Crystal record: NiAgCu2 (P21/m)

The starting structure is that of Cu (Fm-3m), with 1/4 of the Cu replaced by Ni and 1/4 of the Cu replaced by Ag in one ordered arrangement.

Structure relaxed by PBEsol in a DFT program. Relaxed separately: the machine-learned potential MACE-MPA-0.

Computing times, on virtual CPUs of a shared Intel Xeon (Granite Rapids) server
Method | k-points | One run
PBEsol | 9×15×5 | 74 s on 4 CPUs
r2SCAN+rVV10 | 9×15×5 | 2.2 min on 4 CPUs
MACE-MPA-0 | n/a | under 1 s on 1 CPU
One run is the wall time to compute the 8-atom cell from scratch, at fixed geometry with those k-points, plus any analysis of its bands, orbitals and charges, which differs between methods.

The density of states is a broadened average over interpolated bands, and can be 20% or more from the value at the Fermi level itself. The properties listed below are for a state with no moment on Ni.

{"space_group": "P21/m (No. 11)", "abc_angstrom": [4.544, 2.639, 8.493], "angles": [90, 100.51, 90], "sites": [["Ni", "2e", 0.4939, 0.25, 0.7336], ["Cu", "2e", 0.7459, 0.25, 0.4991], ["Cu", "2e", 0.0044, 0.25, 0.2657], ["Ag", "2e", 0.2515, 0.25, 0.0023]]}

At 0 K, PBEsol finds no imaginary vibration at the zone centre. In PBEsol it is unstable against its elements.

Formation energy (eV/atom): PBEsol gives 0.146, MACE-MPA-0 gives 0.141
Volume per atom (Å³): PBEsol gives 12.52, MACE-MPA-0 gives 13.37
Bulk modulus (GPa): MACE-MPA-0 gives 127
Density of states at E_F (states/eV per atom): PBEsol gives 0.53
Highest phonon at Γ (cm⁻¹): PBEsol gives 287, MACE-MPA-0 gives 258

It has no band gap in PBEsol.